Relaxed structures: Li2TiF6

Films of Li2TiF6 with (001) faces were cut to different thicknesses. Each has the bulk's composition, and bare surfaces. The in-plane lattice was held at the bulk's, and all atoms relaxed.

Li2TiF6 (P42/mnm), relaxed in r2SCAN+D3(BJ)-ATM:
{"group": "P4_2/mnm", "cell": {"a": 4.605, "c": 8.837}, "sites": [["F", "4f", 0.2118, 0.7882, 0.5], ["F", "8j", 0.1949, 0.8051, 0.1555], ["Li", "4e", 0, 0, 0.3383], ["Ti", "2a", 0, 0, 0]]}

The (001) surface of Li2TiF6 (P42/mnm), 4.5 Å film, relaxed in r2SCAN:
9
Lattice="4.6221 0 0 0 4.6221 0 0 0 15.9171" pbc="T T F"
F 3.69 0.932 6.629
F 0.932 3.69 6.629
Li 2.311 2.311 6.677
Ti 0 0 7.959
F 1.334 1.334 7.959
F 3.289 3.289 7.959
Li 2.311 2.311 9.24
F 3.69 0.932 9.288
F 0.932 3.69 9.288

The (001) surface of Li2TiF6 (P42/mnm), 4.5 Å film, relaxed in PBE:
9
Lattice="4.7185 0 0 0 4.7185 0 0 0 15.9171" pbc="T T F"
F 3.775 0.944 6.622
F 0.944 3.775 6.622
Li 2.359 2.359 6.685
Ti 0 0 7.959
F 1.35 1.35 7.959
F 3.368 3.368 7.959
Li 2.359 2.359 9.232
F 3.775 0.944 9.295
F 0.944 3.775 9.295

The (001) surface of Li2TiF6 (P42/mnm), 4.5 Å film, relaxed in r2SCAN+D3(BJ)-ATM:
9
Lattice="4.6055 0 0 0 4.6055 0 0 0 15.9171" pbc="T T F"
F 3.676 0.93 6.626
F 0.93 3.676 6.626
Li 2.303 2.303 6.674
Ti 0 0 7.959
F 1.331 1.331 7.959
F 3.274 3.274 7.959
Li 2.303 2.303 9.243
F 3.676 0.93 9.291
F 0.93 3.676 9.291

The (001) surface of Li2TiF6 (P42/mnm), 9.1 Å film, relaxed in r2SCAN:
18
Lattice="4.6221 0 0 0 4.6221 0 0 0 20.4465" pbc="T T F"
F 3.678 0.944 6.655
F 0.944 3.678 6.655
Li 2.311 2.311 6.787
Ti 0 0 7.946
F 1.328 1.328 8.011
F 3.294 3.294 8.011
F 3.733 0.889 9.356
F 0.889 3.733 9.356
Li 2.311 2.311 9.518
Li 0 0 10.928
F 1.422 1.422 11.091
F 3.2 3.2 11.091
F 3.639 0.983 12.436
F 0.983 3.639 12.436
Ti 2.311 2.311 12.5
Li 0 0 13.66
F 1.367 1.367 13.792
F 3.255 3.255 13.792

The (001) surface of Li2TiF6 (P42/mnm), 9.1 Å film, relaxed in PBE:
18
Lattice="4.7185 0 0 0 4.7185 0 0 0 20.4465" pbc="T T F"
F 3.76 0.958 6.601
F 0.958 3.76 6.601
Li 2.359 2.359 6.765
Ti 0 0 7.89
F 1.341 1.341 7.958
F 3.377 3.377 7.958
F 3.822 0.896 9.318
F 0.896 3.822 9.318
Li 2.359 2.359 9.531
Li 0 0 10.916
F 1.463 1.463 11.128
F 3.255 3.255 11.128
F 3.7 1.018 12.489
F 1.018 3.7 12.489
Ti 2.359 2.359 12.557
Li 0 0 13.681
F 1.401 1.401 13.846
F 3.318 3.318 13.846

The (001) surface of Li2TiF6 (P42/mnm), 9.1 Å film, relaxed in r2SCAN+D3(BJ)-ATM:
18
Lattice="4.6055 0 0 0 4.6055 0 0 0 20.4465" pbc="T T F"
F 3.664 0.941 6.659
F 0.941 3.664 6.659
Li 2.303 2.303 6.791
Ti 0 0 7.954
F 1.326 1.326 8.02
F 3.279 3.279 8.02
F 3.717 0.889 9.362
F 0.889 3.717 9.362
Li 2.303 2.303 9.52
Li 0 0 10.926
F 1.414 1.414 11.085
F 3.192 3.192 11.085
F 3.629 0.977 12.427
F 0.977 3.629 12.427
Ti 2.303 2.303 12.493
Li 0 0 13.656
F 1.361 1.361 13.788
F 3.244 3.244 13.788

The (001) surface of Li2TiF6 (P42/mnm), 13.6 Å film, relaxed in r2SCAN:
27
Lattice="4.6221 0 0 0 4.6221 0 0 0 24.9759" pbc="T T F"
F 3.679 0.943 6.705
F 0.943 3.679 6.705
Li 2.311 2.311 6.823
Ti 0 0 7.999
F 1.329 1.329 8.053
F 3.293 3.293 8.053
F 3.732 0.89 9.404
F 0.89 3.732 9.404
Li 2.311 2.311 9.527
Li 0 0 11.027
F 1.413 1.413 11.112
F 3.209 3.209 11.112
F 3.638 0.984 12.488
Ti 2.311 2.311 12.488
F 0.984 3.638 12.488
Li 0 0 13.948
F 1.413 1.413 13.864
F 3.209 3.209 13.864
Li 2.311 2.311 15.449
F 3.732 0.89 15.572
F 0.89 3.732 15.572
F 1.329 1.329 16.923
F 3.293 3.293 16.923
Ti 0 0 16.976
Li 2.311 2.311 18.153
F 3.679 0.943 18.271
F 0.943 3.679 18.271

The (001) surface of Li2TiF6 (P42/mnm), 13.6 Å film, relaxed in PBE:
27
Lattice="4.7185 0 0 0 4.7185 0 0 0 24.9759" pbc="T T F"
F 3.761 0.957 6.608
F 0.957 3.761 6.608
Li 2.359 2.359 6.754
Ti 0 0 7.901
F 1.343 1.343 7.957
F 3.375 3.375 7.957
F 3.821 0.897 9.323
F 0.897 3.821 9.323
Li 2.359 2.359 9.479
Li 0 0 10.992
F 1.453 1.453 11.101
F 3.266 3.266 11.101
F 3.7 1.019 12.488
Ti 2.359 2.359 12.488
F 1.019 3.7 12.488
F 1.453 1.453 13.875
F 3.266 3.266 13.875
Li 0 0 13.984
Li 2.359 2.359 15.497
F 3.821 0.897 15.653
F 0.897 3.821 15.653
F 1.343 1.343 17.019
F 3.375 3.375 17.019
Ti 0 0 17.075
Li 2.359 2.359 18.222
F 3.761 0.957 18.368
F 0.957 3.761 18.368

The (001) surface of Li2TiF6 (P42/mnm), 13.6 Å film, relaxed in r2SCAN+D3(BJ)-ATM:
27
Lattice="4.6055 0 0 0 4.6055 0 0 0 24.9759" pbc="T T F"
F 3.665 0.941 6.717
F 0.941 3.665 6.717
Li 2.303 2.303 6.836
Ti 0 0 8.016
F 1.327 1.327 8.071
F 3.278 3.278 8.071
F 3.716 0.89 9.42
F 0.89 3.716 9.42
Li 2.303 2.303 9.539
Li 0 0 11.032
F 1.406 1.406 11.112
F 3.2 3.2 11.112
F 3.629 0.977 12.488
Ti 2.303 2.303 12.488
F 0.977 3.629 12.488
Li 0 0 13.944
F 1.406 1.406 13.864
F 3.2 3.2 13.864
Li 2.303 2.303 15.437
F 3.716 0.89 15.556
F 0.89 3.716 15.556
F 1.327 1.327 16.905
F 3.278 3.278 16.905
Ti 0 0 16.96
Li 2.303 2.303 18.14
F 3.665 0.941 18.258
F 0.941 3.665 18.258

The (001) surface of Li2TiF6 (P42/mnm), 18.1 Å film, relaxed in r2SCAN:
36
Lattice="4.6221 0 0 0 4.6221 0 0 0 29.5053" pbc="T T F"
F 3.679 0.943 6.749
F 0.943 3.679 6.749
Li 2.311 2.311 6.869
Ti 0 0 8.044
F 1.329 1.329 8.099
F 3.293 3.293 8.099
F 3.732 0.89 9.449
F 0.89 3.732 9.449
Li 2.311 2.311 9.577
Li 0 0 11.065
F 1.414 1.414 11.161
F 3.208 3.208 11.161
F 3.639 0.983 12.53
Ti 2.311 2.311 12.54
F 0.983 3.639 12.53
F 1.412 1.412 13.911
F 3.21 3.21 13.911
Li 0 0 13.957
Li 2.311 2.311 15.548
F 3.723 0.899 15.594
F 0.899 3.723 15.594
Ti 0 0 16.965
F 1.328 1.328 16.975
F 3.294 3.294 16.975
F 3.725 0.897 18.344
F 0.897 3.725 18.344
Li 2.311 2.311 18.44
Li 0 0 19.928
F 1.421 1.421 20.056
F 3.201 3.201 20.056
F 3.64 0.982 21.406
F 0.982 3.64 21.406
Ti 2.311 2.311 21.461
Li 0 0 22.636
F 1.368 1.368 22.756
F 3.254 3.254 22.756

The (001) surface of Li2TiF6 (P42/mnm), 18.1 Å film, relaxed in PBE:
36
Lattice="4.7185 0 0 0 4.7185 0 0 0 29.5053" pbc="T T F"
F 3.761 0.957 6.61
F 0.957 3.761 6.61
Li 2.359 2.359 6.758
Ti 0 0 7.903
F 1.343 1.343 7.96
F 3.375 3.375 7.96
F 3.821 0.897 9.325
F 0.897 3.821 9.325
Li 2.359 2.359 9.488
Li 0 0 10.982
F 1.454 1.454 11.107
F 3.265 3.265 11.107
F 3.701 1.018 12.487
Ti 2.359 2.359 12.498
F 1.018 3.701 12.487
Li 0 0 13.93
F 1.45 1.45 13.876
F 3.268 3.268 13.876
F 3.81 0.909 15.629
Li 2.359 2.359 15.575
F 0.909 3.81 15.629
Ti 0 0 17.007
F 1.342 1.342 17.018
F 3.377 3.377 17.018
F 3.813 0.905 18.398
F 0.905 3.813 18.398
Li 2.359 2.359 18.523
Li 0 0 20.017
F 1.462 1.462 20.181
F 3.256 3.256 20.181
F 3.702 1.016 21.545
F 1.016 3.702 21.545
Ti 2.359 2.359 21.603
Li 0 0 22.747
F 1.402 1.402 22.896
F 3.317 3.317 22.896

The (001) surface of Li2TiF6 (P42/mnm), 18.1 Å film, relaxed in r2SCAN+D3(BJ)-ATM:
36
Lattice="4.6055 0 0 0 4.6055 0 0 0 29.5053" pbc="T T F"
F 3.665 0.941 6.772
F 0.941 3.665 6.772
Li 2.303 2.303 6.892
Ti 0 0 8.07
F 1.327 1.327 8.127
F 3.278 3.278 8.127
F 3.716 0.89 9.475
F 0.89 3.716 9.475
Li 2.303 2.303 9.598
Li 0 0 11.08
F 1.406 1.406 11.171
F 3.199 3.199 11.171
F 3.629 0.976 12.539
Ti 2.303 2.303 12.549
F 0.976 3.629 12.539
F 1.405 1.405 13.92
F 3.201 3.201 13.92
Li 0 0 13.962
Li 2.303 2.303 15.543
F 3.707 0.898 15.585
F 0.898 3.707 15.585
Ti 0 0 16.956
F 1.327 1.327 16.966
F 3.279 3.279 16.966
F 3.709 0.897 18.335
F 0.897 3.709 18.335
Li 2.303 2.303 18.425
Li 0 0 19.907
F 1.413 1.413 20.031
F 3.192 3.192 20.031
F 3.63 0.976 21.378
Ti 2.303 2.303 21.435
F 0.976 3.63 21.378
Li 0 0 22.613
F 1.362 1.362 22.733
F 3.244 3.244 22.733
